Relaxed structures: Ga5Al2N7

The Al and Ga atoms of Ga5Al2N7 were arranged in different patterns on the sites that they share. All patterns used one cell of 14 atoms with 7 of these sites, and the atoms and the lattice relaxed.

Ga5Al2N7 (Imm2), Imm2 order with 29% unlike pairs, relaxed in r2SCAN (VASP):
{"group": "Imm2", "cell": {"a": 3.158, "b": 22.116, "c": 4.464}, "sites": [["Al", "4d", 0, 0.2155, 0.9994], ["Ga", "2b", 0, 0.5, 0.0009], ["Ga", "4d", 0, 0.0725, 0.0002], ["Ga", "4d", 0, 0.355, 0.9996], ["N", "2a", 0, 0, 0.7534], ["N", "4d", 0, 0.1457, 0.7563], ["N", "4d", 0, 0.2833, 0.7388], ["N", "4d", 0, 0.4276, 0.7535]]}

Ga5Al2N7 (Imm2), Imm2 order with 29% unlike pairs, relaxed in PBEsol (VASP):
{"group": "Imm2", "cell": {"a": 3.155, "b": 22.089, "c": 4.461}, "sites": [["Al", "4d", 0, 0.2153, 0.0004], ["Ga", "2b", 0, 0.5, 0.9992], ["Ga", "4d", 0, 0.0724, 0.9998], ["Ga", "4d", 0, 0.3553, 0.0003], ["N", "2a", 0, 0, 0.2471], ["N", "4d", 0, 0.1453, 0.2446], ["N", "4d", 0, 0.2836, 0.2599], ["N", "4d", 0, 0.4278, 0.247]]}

Ga5Al2N7 (Imm2), Imm2 order with 48% unlike pairs, relaxed in r2SCAN (VASP):
{"group": "Imm2", "cell": {"a": 3.158, "b": 22.115, "c": 4.463}, "sites": [["Al", "4d", 0, 0.357, 0.0092], ["Ga", "2b", 0, 0.5, 0.0104], ["Ga", "4d", 0, 0.0725, 0.0097], ["Ga", "4d", 0, 0.2141, 0.0105], ["N", "2a", 0, 0, 0.2563], ["N", "4d", 0, 0.1432, 0.2739], ["N", "4d", 0, 0.2875, 0.2538], ["N", "4d", 0, 0.4266, 0.2537]]}

Ga5Al2N7 (Imm2), Imm2 order with 48% unlike pairs, relaxed in PBEsol (VASP):
{"group": "Imm2", "cell": {"a": 3.157, "b": 22.093, "c": 4.458}, "sites": [["Al", "4d", 0, 0.357, 0.0091], ["Ga", "2b", 0, 0.5, 0.0103], ["Ga", "4d", 0, 0.0723, 0.0096], ["Ga", "4d", 0, 0.2141, 0.0104], ["N", "2a", 0, 0, 0.2568], ["N", "4d", 0, 0.1432, 0.2722], ["N", "4d", 0, 0.2873, 0.2547], ["N", "4d", 0, 0.4269, 0.2545]]}

Ga5Al2N7 (Imm2), Imm2 order with 43% unlike pairs, relaxed in r2SCAN (VASP):
{"group": "Imm2", "cell": {"a": 3.159, "b": 22.121, "c": 4.462}, "sites": [["Al", "4d", 0, 0.0705, 0.0098], ["Ga", "2b", 0, 0.5, 0.0102], ["Ga", "4d", 0, 0.2135, 0.0099], ["Ga", "4d", 0, 0.3584, 0.0099], ["N", "2a", 0, 0, 0.2503], ["N", "4d", 0, 0.1401, 0.2539], ["N", "4d", 0, 0.2859, 0.2567], ["N", "4d", 0, 0.4291, 0.2737]]}

Ga5Al2N7 (Imm2), Imm2 order with 43% unlike pairs, relaxed in PBEsol (VASP):
{"group": "Imm2", "cell": {"a": 3.157, "b": 22.102, "c": 4.456}, "sites": [["Al", "4d", 0, 0.0706, 0.0098], ["Ga", "2b", 0, 0.5, 0.0101], ["Ga", "4d", 0, 0.2136, 0.0099], ["Ga", "4d", 0, 0.3583, 0.0098], ["N", "2a", 0, 0, 0.2516], ["N", "4d", 0, 0.1405, 0.2547], ["N", "4d", 0, 0.2858, 0.2571], ["N", "4d", 0, 0.429, 0.272]]}
